Relaxed structures: Nb5Ge

Films of Nb5Ge with (010) faces were cut to different thicknesses. Each has the bulk's composition, and bare surfaces. The in-plane lattice was held at the bulk's, and all atoms relaxed.

Nb5Ge (Cmmm), relaxed in r2SCAN+SOC:
{"group": "Cmmm", "cell": {"a": 4.433, "b": 13.61, "c": 3.476}, "sites": [["Ge", "2c", 0, 0.5, 0.5], ["Nb", "2a", 0, 0, 0], ["Nb", "4i", 0, 0.3333, 0], ["Nb", "4j", 0, 0.1601, 0.5]]}

The (010) surface of Nb5Ge (Cmmm), 6.8 Å film, relaxed in r2SCAN:
6
Lattice="3.4751 0 0 0 4.4321 0 0 0 17.5273" pbc="T T F"
Nb 0 0 6.586
Nb 1.738 2.216 6.595
Ge 1.738 0 8.764
Nb 0 2.216 8.764
Nb 0 0 10.942
Nb 1.738 2.216 10.932

The (010) surface of Nb5Ge (Cmmm), 6.8 Å film, relaxed in PBEsol:
6
Lattice="3.4262 0 0 0 4.3991 0 0 0 17.5273" pbc="T T F"
Nb 0 0 6.592
Nb 1.713 2.2 6.596
Ge 1.713 0 8.764
Nb 0 2.2 8.764
Nb 0 0 10.936
Nb 1.713 2.2 10.931

The (010) surface of Nb5Ge (Cmmm), 6.8 Å film, relaxed in r2SCAN+SOC:
6
Lattice="3.4754 0 0 0 4.4328 0 0 0 17.5273" pbc="T T F"
Nb 0 0 6.587
Nb 1.738 2.216 6.596
Ge 1.738 0 8.764
Nb 0 2.216 8.764
Nb 0 0 10.94
Nb 1.738 2.216 10.931

The (010) surface of Nb5Ge (Cmmm), 13.5 Å film, relaxed in r2SCAN:
12
Lattice="3.4751 0 0 0 4.4321 0 0 0 24.2979" pbc="T T F"
Nb 1.738 2.216 6.544
Nb 0 0 6.661
Nb 0 2.216 8.681
Ge 1.738 0 8.824
Nb 1.738 2.216 10.922
Nb 0 0 11.02
Nb 0 2.216 13.278
Nb 1.738 0 13.376
Ge 1.738 2.216 15.474
Nb 0 0 15.617
Nb 0 2.216 17.637
Nb 1.738 0 17.754

The (010) surface of Nb5Ge (Cmmm), 13.5 Å film, relaxed in PBEsol:
12
Lattice="3.4262 0 0 0 4.3991 0 0 0 24.2979" pbc="T T F"
Nb 1.713 2.2 6.544
Nb 0 0 6.693
Nb 0 2.2 8.696
Ge 1.713 0 8.844
Nb 1.713 2.2 10.928
Nb 0 0 11.025
Nb 0 2.2 13.273
Nb 1.713 0 13.37
Ge 1.713 2.2 15.453
Nb 0 0 15.602
Nb 0 2.2 17.605
Nb 1.713 0 17.754

The (010) surface of Nb5Ge (Cmmm), 13.5 Å film, relaxed in r2SCAN+SOC:
12
Lattice="3.4754 0 0 0 4.4328 0 0 0 24.2979" pbc="T T F"
Nb 1.738 2.216 6.545
Nb 0 0 6.663
Nb 0 2.216 8.682
Ge 1.738 0 8.825
Nb 1.738 2.216 10.922
Nb 0 0 11.02
Nb 0 2.216 13.277
Nb 1.738 0 13.376
Ge 1.738 2.216 15.473
Nb 0 0 15.616
Nb 0 2.216 17.635
Nb 1.738 0 17.753

The (010) surface of Nb5Ge (Cmmm), 20.3 Å film, relaxed in r2SCAN:
18
Lattice="3.4751 0 0 0 4.4321 0 0 0 31.0684" pbc="T T F"
Nb 1.738 2.216 6.538
Nb 0 0 6.619
Nb 0 2.216 8.672
Ge 1.738 0 8.79
Nb 1.738 2.216 10.9
Nb 0 0 11.008
Nb 0 2.216 13.274
Nb 1.738 0 13.354
Nb 0 0 15.534
Ge 1.738 2.216 15.534
Nb 1.738 0 17.714
Nb 0 2.216 17.795
Nb 0 0 20.061
Nb 1.738 2.216 20.168
Ge 1.738 0 22.278
Nb 0 2.216 22.396
Nb 0 0 24.45
Nb 1.738 2.216 24.531

The (010) surface of Nb5Ge (Cmmm), 20.3 Å film, relaxed in PBEsol:
18
Lattice="3.4262 0 0 0 4.3991 0 0 0 31.0684" pbc="T T F"
Nb 1.713 2.2 6.556
Nb 0 0 6.672
Nb 0 2.2 8.705
Ge 1.713 0 8.836
Nb 1.713 2.2 10.925
Nb 0 0 11.039
Nb 0 2.2 13.283
Nb 1.713 0 13.357
Nb 0 0 15.534
Ge 1.713 2.2 15.534
Nb 1.713 0 17.711
Nb 0 2.2 17.786
Nb 0 0 20.029
Nb 1.713 2.2 20.143
Ge 1.713 0 22.233
Nb 0 2.2 22.364
Nb 0 0 24.396
Nb 1.713 2.2 24.513

The (010) surface of Nb5Ge (Cmmm), 20.3 Å film, relaxed in r2SCAN+SOC:
18
Lattice="3.4754 0 0 0 4.4328 0 0 0 31.0684" pbc="T T F"
Nb 1.738 2.216 6.54
Nb 0 0 6.622
Nb 0 2.216 8.674
Ge 1.738 0 8.792
Nb 1.738 2.216 10.902
Nb 0 0 11.009
Nb 0 2.216 13.274
Nb 1.738 0 13.355
Nb 0 0 15.534
Ge 1.738 2.216 15.534
Nb 1.738 0 17.714
Nb 0 2.216 17.795
Nb 0 0 20.06
Nb 1.738 2.216 20.167
Ge 1.738 0 22.277
Nb 0 2.216 22.394
Nb 0 0 24.447
Nb 1.738 2.216 24.529
